Relaxed structures from a DFT study of interstitial B in TiO2 (I41/amd)

They can include metastable forms and reference structures, such as a clean host or a free molecule. Learned potentials proposed many of the starting structures, and made any amorphous part.

A periodic cell (BO48Ti24, charge +2, net moment 1 μB), relaxed in DD-RSH-CAM:
73
Lattice="0 0 9.58 -7.5551 7.5551 0 -9.4438 -1.8888 4.79" pbc="T T T"
Ti -3.748 2.871 1.194
Ti -7.488 6.683 1.198
O -5.695 2.915 1.58
O -9.449 6.128 1.695
O -3.811 2.832 3.146
O -7.575 2.755 3.152
O -11.321 6.689 3.151
O -7.582 6.703 3.156
Ti -5.654 -0.937 3.618
Ti -5.678 2.831 3.616
Ti -9.434 2.809 3.694
Ti -9.452 6.633 3.695
O -9.428 0.912 4.036
O -5.666 0.943 4.017
O -1.903 0.976 4.037
O -13.18 4.712 4.004
O -5.707 4.733 4.006
O -9.444 4.721 4.058
O -5.683 -0.955 5.549
O -13.203 2.824 5.538
O -9.533 -0.981 5.599
O -9.439 2.813 5.576
O -5.651 2.842 5.55
O -9.445 6.627 5.575
Ti -9.441 0.944 6.012
Ti -5.672 0.95 5.986
Ti -1.902 0.951 6.007
Ti -13.227 4.733 5.963
Ti -9.447 4.724 5.986
Ti -5.668 4.719 5.961
O -7.564 0.929 6.417
O -11.345 0.97 6.425
O -3.765 0.96 6.416
O -15.151 4.636 6.369
O -11.349 4.719 6.393
O -7.535 4.721 6.39
O -5.666 0.943 7.949
O -13.257 4.737 7.932
O -9.443 4.72 7.911
O -5.631 4.703 7.931
O -1.877 0.903 7.962
O -9.456 0.985 7.961
Ti -3.783 0.935 8.349
Ti -11.357 4.73 8.273
Ti -7.532 4.712 8.272
Ti -11.351 0.968 8.361
Ti -7.554 0.953 8.352
Ti -15.135 4.736 8.392
O -7.553 -0.913 8.82
O -3.779 2.807 8.817
O -11.421 2.855 8.811
O -7.478 2.853 8.817
O -11.405 6.6 8.817
O -7.46 6.593 8.812
O -15.136 4.732 10.329
O -10.851 4.723 10.271
O -8.039 4.726 10.268
O -3.717 0.924 10.386
O -11.254 0.981 10.386
O -7.63 0.971 10.385
Ti -7.593 -0.975 10.774
Ti -7.471 2.748 10.775
Ti -11.404 2.765 10.772
B -9.452 4.729 10.773
Ti -11.428 6.706 10.775
O -9.434 -0.964 11.218
O -5.643 -1.016 11.157
O -13.181 2.929 11.155
O -9.445 3.315 11.277
O -7.528 -0.941 12.728
O -11.312 2.735 12.734
Ti -9.428 -0.971 13.153
Ti -13.194 2.822 13.183

A periodic cell (BO48Ti24, charge +1), relaxed in DD-RSH-CAM:
73
Lattice="0 0 9.58 -7.5551 7.5551 0 -9.4438 -1.8888 4.79" pbc="T T T"
Ti -3.737 2.857 1.249
Ti -7.528 6.501 1.167
O -5.651 2.831 1.644
O -9.422 6.614 1.591
O -7.542 6.621 3.121
O -7.576 2.788 3.18
O -3.823 2.768 3.212
O -11.335 6.62 3.157
Ti -9.458 2.914 3.517
Ti -9.433 6.613 3.524
Ti -5.65 -0.966 3.596
Ti -5.692 2.779 3.609
O -9.436 0.736 3.869
O -9.422 4.771 3.902
O -5.732 0.909 4.047
O -1.941 0.941 4.014
O -13.185 4.708 4.034
O -5.687 4.681 4.014
B -9.434 0.264 5.132
O -9.423 -1.071 5.321
O -9.501 3.029 5.445
O -9.47 6.62 5.513
O -5.753 -0.944 5.575
O -13.229 2.82 5.57
O -5.664 2.804 5.571
Ti -5.718 0.938 6.039
Ti -1.981 0.951 5.974
Ti -13.217 4.727 5.981
Ti -5.647 4.682 5.993
Ti -9.46 4.843 5.987
O -3.824 0.933 6.41
O -15.113 4.681 6.392
O -7.551 4.71 6.408
O -11.348 4.792 6.418
O -11.317 1.125 6.593
O -7.577 1.119 6.597
Ti -9.437 1.64 6.631
O -1.902 0.826 7.889
O -9.46 4.609 7.914
O -13.229 4.672 7.949
O -5.63 0.885 8.014
O -5.654 4.638 7.953
O -9.443 0.932 8.35
Ti -7.54 4.594 8.339
Ti -3.768 0.935 8.408
Ti -15.11 4.641 8.365
Ti -11.36 4.709 8.391
Ti -7.486 0.834 8.527
Ti -11.421 0.898 8.505
O -7.57 6.452 8.721
O -7.489 -1.011 8.81
O -3.713 2.82 8.836
O -11.316 6.594 8.824
O -11.371 2.84 8.854
O -7.519 2.784 8.865
O -15.082 4.661 10.333
O -11.405 0.928 10.43
O -7.492 0.891 10.435
O -3.72 0.955 10.367
O -11.325 4.725 10.368
O -7.554 4.682 10.368
Ti -7.478 -1.03 10.764
Ti -7.519 2.792 10.804
Ti -11.345 2.867 10.78
Ti -11.312 6.62 10.77
O -9.442 -1.051 11.071
O -5.633 -0.961 11.196
O -13.217 2.841 11.223
O -9.442 2.833 11.187
O -7.539 -1.102 12.682
O -11.323 2.821 12.756
Ti -9.438 -1.238 12.9
Ti -13.215 2.803 13.187

A periodic cell (BO48Ti24, charge +2, net moment 1 μB), relaxed in DD-RSH-CAM:
73
Lattice="0 0 9.58 -7.5551 7.5551 0 -9.4438 -1.8888 4.79" pbc="T T T"
Ti -3.777 2.848 1.223
Ti -7.522 6.432 1.213
O -5.65 2.811 1.628
O -9.425 6.624 1.599
O -7.542 6.589 3.132
O -7.567 2.803 3.166
O -3.811 2.784 3.187
O -11.336 6.635 3.155
Ti -9.454 3.004 3.525
Ti -9.445 6.658 3.523
Ti -5.649 -0.971 3.594
Ti -5.703 2.783 3.605
O -9.44 4.793 3.907
O -9.387 0.785 3.957
O -5.728 0.91 4.035
O -1.913 0.959 4.009
O -13.186 4.704 4.033
O -5.67 4.675 4.02
B -9.344 0.169 5.1
O -9.375 -1.079 5.409
O -9.459 3.045 5.478
O -9.486 6.639 5.52
O -5.751 -0.948 5.566
O -13.208 2.81 5.573
O -5.699 2.799 5.57
Ti -5.71 0.927 6.011
Ti -1.983 0.958 5.981
Ti -13.216 4.72 5.978
Ti -5.644 4.681 5.996
Ti -9.463 4.866 6.011
O -3.836 0.939 6.399
O -15.109 4.657 6.401
O -7.543 4.742 6.42
O -11.352 4.787 6.421
O -7.67 1.03 6.532
O -11.259 1.067 6.558
Ti -9.465 1.658 6.655
O -1.898 0.863 7.901
O -9.455 4.603 7.914
O -5.662 0.891 7.974
O -5.647 4.647 7.958
O -13.227 4.689 7.953
Ti -7.524 4.585 8.333
Ti -3.776 0.931 8.403
O -9.451 1.046 8.368
Ti -15.098 4.637 8.369
Ti -11.366 4.713 8.391
Ti -7.491 0.828 8.504
Ti -11.449 0.918 8.502
O -7.583 6.458 8.744
O -7.526 -1.006 8.805
O -11.395 2.847 8.847
O -7.501 2.784 8.84
O -3.731 2.814 8.826
O -11.319 6.601 8.816
O -15.065 4.661 10.337
O -11.402 0.931 10.421
O -7.504 0.882 10.412
O -3.732 0.951 10.351
O -11.326 4.728 10.369
O -7.551 4.662 10.378
Ti -7.468 -1.046 10.765
Ti -7.538 2.76 10.793
Ti -11.345 2.87 10.783
Ti -11.311 6.616 10.765
O -9.448 -1.074 11.084
O -5.64 -0.961 11.194
O -13.212 2.828 11.227
O -9.441 2.839 11.191
O -7.554 -1.092 12.69
O -11.31 2.822 12.762
Ti -9.443 -1.285 12.886
Ti -13.205 2.803 13.184
